Relaxed structures: Sc3AlN4

One point defect at a time was put into Sc3AlN4: N vacancy (site 5 of 6); N vacancy (site 6 of 6). The perfect cell has 32 atoms. Its lattice was held, and the atoms relaxed.

A neutral N vacancy (site 5 of 6) in Sc3AlN4 (P2/m), 32-atom cell, relaxed in r2SCAN (VASP):
{"group": "C2/m", "cell": {"a": 10.835, "b": 6.234, "c": 10.815, "beta": 109.72}, "sites": [["Al", "8j", 0.122, 0.2518, 0.6244], ["N", "2b", 0, 0.5, 0], ["N", "2c", 0, 0, 0.5], ["N", "2d", 0, 0.5, 0.5], ["N", "4e", 0.25, 0.25, 0], ["N", "4f", 0.25, 0.25, 0.5], ["N", "4i", 0.2386, 0.5, 0.7375], ["N", "4i", 0.2394, 0, 0.7388], ["N", "8j", 0.0019, 0.249, 0.7445], ["Sc", "4i", 0.1238, 0.5, 0.8742], ["Sc", "4i", 0.1251, 0.5, 0.3819], ["Sc", "4i", 0.1252, 0, 0.8682], ["Sc", "4i", 0.1254, 0, 0.3805], ["Sc", "8j", 0.1322, 0.2558, 0.135]]}

A neutral N vacancy (site 5 of 6) in Sc3AlN4 (P2/m), 32-atom cell, relaxed in PBEsol (VASP):
{"group": "C2/m", "cell": {"a": 10.77, "b": 6.198, "c": 10.754, "beta": 109.77}, "sites": [["Al", "8j", 0.1224, 0.2484, 0.1241], ["N", "2a", 0, 0, 0], ["N", "2b", 0, 0.5, 0], ["N", "2c", 0, 0, 0.5], ["N", "4e", 0.25, 0.25, 0], ["N", "4f", 0.25, 0.25, 0.5], ["N", "4i", 0.2396, 0, 0.2386], ["N", "4i", 0.2404, 0.5, 0.2401], ["N", "8j", 0.0013, 0.2511, 0.2452], ["Sc", "4i", 0.1238, 0, 0.3747], ["Sc", "4i", 0.1248, 0, 0.8813], ["Sc", "4i", 0.1252, 0.5, 0.3686], ["Sc", "4i", 0.1253, 0.5, 0.8798], ["Sc", "8j", 0.1322, 0.2443, 0.6349]]}

A neutral N vacancy (site 6 of 6) in Sc3AlN4 (P2/m), 32-atom cell, relaxed in r2SCAN (VASP):
{"group": "C2/m", "cell": {"a": 10.835, "b": 6.234, "c": 10.815, "beta": 109.72}, "sites": [["Al", "4i", 0.1255, 0.5, 0.3756], ["Al", "4i", 0.126, 0, 0.3733], ["N", "2b", 0, 0.5, 0], ["N", "2c", 0, 0, 0.5], ["N", "2d", 0, 0.5, 0.5], ["N", "4e", 0.25, 0.25, 0], ["N", "4f", 0.25, 0.25, 0.5], ["N", "4i", 0.2453, 0, 0.2553], ["N", "4i", 0.2469, 0.5, 0.2548], ["N", "8j", 0.0105, 0.2487, 0.2618], ["Sc", "4i", 0.124, 0.5, 0.8723], ["Sc", "4i", 0.1253, 0, 0.865], ["Sc", "8j", 0.1244, 0.2509, 0.618], ["Sc", "8j", 0.1282, 0.255, 0.1319]]}

A neutral N vacancy (site 6 of 6) in Sc3AlN4 (P2/m), 32-atom cell, relaxed in PBEsol (VASP):
{"group": "C2/m", "cell": {"a": 10.77, "b": 6.198, "c": 10.754, "beta": 109.77}, "sites": [["Al", "4i", 0.1252, 0.5, 0.8758], ["Al", "4i", 0.1258, 0, 0.8739], ["N", "2a", 0, 0, 0], ["N", "2b", 0, 0.5, 0], ["N", "2d", 0, 0.5, 0.5], ["N", "4e", 0.25, 0.25, 0], ["N", "4f", 0.25, 0.25, 0.5], ["N", "4i", 0.246, 0, 0.7546], ["N", "4i", 0.2475, 0.5, 0.7538], ["N", "8j", 0.0098, 0.2486, 0.7608], ["Sc", "4i", 0.1241, 0.5, 0.3725], ["Sc", "4i", 0.1252, 0, 0.3651], ["Sc", "8j", 0.1244, 0.251, 0.1186], ["Sc", "8j", 0.1283, 0.2551, 0.6315]]}
